KMn4Fe3O12 (Im-3)

The starting structure is that of NaMn7O12 (Im-3), with the Mn on one of its sites replaced by Fe, and Na replaced by K.

VASP relaxed the atoms and the lattice in PBE+U, with PBE PAW potentials (O, K_sv, Mn_pv, Fe_pv), a 520 eV cutoff, Gaussian smearing of 0.05 eV, U = 3.9 eV on Mn d, U = 5.3 eV on Fe d and 4×4×4 k-points along the computed cell's own vectors. r2SCAN was run once at that geometry, with no U, from the same starting spins. The spins are collinear and spin–orbit coupling is left out, so no moment has an orbital part. An atom's moment is the part within a sphere round it, so the atoms' moments needn't add up to the cell's. In a test, such moments on V to Ni lay typically 0.2 to 0.4 μB from measured ordered moments. In a test, a search of spin orders like the one below ended with antiparallel spins for three in four known antiferromagnets, and with parallel ones for seven in eight ferromagnets.

Computing times, on virtual CPUs of a shared Intel Xeon server
Method | k-points | Work | Runs | Total CPU time
PBE+U (VASP) | 4×4×4 | 1 cell of 20 atoms, relaxed | 8 | 1.8 h
r2SCAN (VASP) | 4×4×4 | 1 cell of 20 atoms, fixed geometry | 1 | 17 min
A total includes any relaxation, mostly from another method's geometry, and further runs for band edges, spin states, other properties or references, whose cells and meshes can differ.

A machine-learned potential finds that the relaxed structure, once disturbed, distorts and gains about 22 meV per atom or more. In a metal, r2SCAN tends to overstate moments. The PBE+U formation energy is against the pure elements, each relaxed by the same method but with no U on Mn or Fe. It includes the fitted corrections of Wang et al. (2021) that the Materials Project uses: −0.687 eV for each O, −1.668 eV for each Mn and −2.256 eV for each Fe. In a test on known compounds, such values lay typically 0.05 eV per atom from measured enthalpies, and over 0.18 in one case of ten. It doesn't show whether the crystal is stable against other compounds.

The crystal is cubic, Im-3 (No. 204), with a = 7.476 Å. These and the sites are of the conventional cell, and the computed one has 20 atoms.

Element | Site | Position | Spin moment in PBE+U (μB) | Spin moment in r2SCAN (μB)
O | 24g | 0, 0.1920, 0.3142 | 0.19 | 0.15
K | 2a | 0, 0, 0 | 0.00 | 0.00
Mn | 8c | 1/4, 1/4, 1/4 | −3.58 | −3.28
Fe | 6b | 0, 0, 1/2 | 4.26 | 4.05

Property | Method and value
Net spin moment of the 20-atom cell | PBE+U gives 1.00 μB, r2SCAN gives 1.00 μB
Formation energy | PBE+U gives −1.721 eV/atom
Volume | PBE+U gives 10.45 Å³ per atom

In PBE+U the state given has antiparallel spins that don't cancel, and no gap or one of under 0.1 eV. Its spins started with sizes of 5 μB on Mn and 5 μB on Fe. The crystal was first relaxed from a start with parallel spins, and two other patterns of signs were then tried at that geometry. The lower lay 10 meV per atom of Fe or Mn below the first state, so it was relaxed in its turn and is the one given. The first had parallel spins, with a net moment of 29.00 μB for this cell. So small a difference leaves the true order open. The relaxation kept the symmetry of the atoms and their starting spins. Any distortions of under 0.02 Å were then averaged out.